Computed properties of K3TlIn2I6 (Cm)

K3TlIn2I6 was modelled from KTlI2 (R3m) by replacing 66.7% of the Tl by In in an ordered pattern.

We optimised the atoms and lattice with plane-wave HSE06 in our DFT code, keeping the symmetry. For comparison we relaxed it with r2SCAN (our DFT code) and the machine-learned potential SevenNet-l3i5.

Computing times, on virtual CPUs of a shared AMD EPYC server
Method | k-points | One run
HSE06 (our DFT code) | 2×2×2 | 66 s on 2 CPUs
r2SCAN (our DFT code) | 4×4×3 | 2.6 min on 2 CPUs
MS2 (GPAW) | 4×4×3 | not given
DD-r2SCANH (VASP) | 2×2×2 | not given
SevenNet-l3i5 | n/a | under 1 s on 1 CPU
One run is the wall time to compute the 12-atom cell from scratch, at fixed geometry with those k-points, plus any analysis of its bands, orbitals and charges, which differs between methods. One run of DD-r2SCANH (VASP) leaves out the run for its permittivity. Semilocal runs correct the energies, forces and stresses of HSE06 (our DFT code) for a coarse k-mesh, and a single run's time leaves them out.

Spin-orbit coupling is left out of the properties listed below, though the crystal holds I and Tl. The formation energy's elemental references include the I2 molecule. The HSE06 k-mesh is coarse, which can put its gap about 0.05 eV off.

The crystal is monoclinic (Cm). Its primitive cell in POSCAR format:
K3TlIn2I6
1.0
0 8.5148 0.0002
7.3741 4.2574 0.0001
0 -2.8384 -8.6687
K I In Tl
3 6 2 1
Direct
0.9996 0 0.9996
0.3335 0.3331 0.9997
0.6666 0.6669 0.9997
0.0857 0.6651 0.2522
0.4157 0 0.2522
0.7508 0.3349 0.2522
0.2489 0 0.7432
0.58 0.3344 0.7433
0.9144 0.6656 0.7433
0.4988 0.6667 0.4962
0.1654 0.3333 0.4962
0.832 0 0.4961

At 0 K, HSE06 finds no imaginary vibration at the zone centre.

Property | HSE06 | r2SCAN | SevenNet-l3i5
Band gap (eV) | 3.13 | 2.80 | n/a
Formation energy (eV/atom) | −1.145 | −1.236 | −1.101
Volume per atom (Å³) | 45.36 | 44.36 | 45.75
Bulk modulus (GPa) | n/a | n/a | 13
Harmonic-mean electron mass (m_e) | n/a | 0.375 | n/a
Harmonic-mean hole mass (m_e) | n/a | 1.31 | n/a

In HSE06 the gap is nearly direct in this ordered cell. The hybrid DD-r2SCANH in the program VASP disagrees on the band gap, giving 4.06 eV.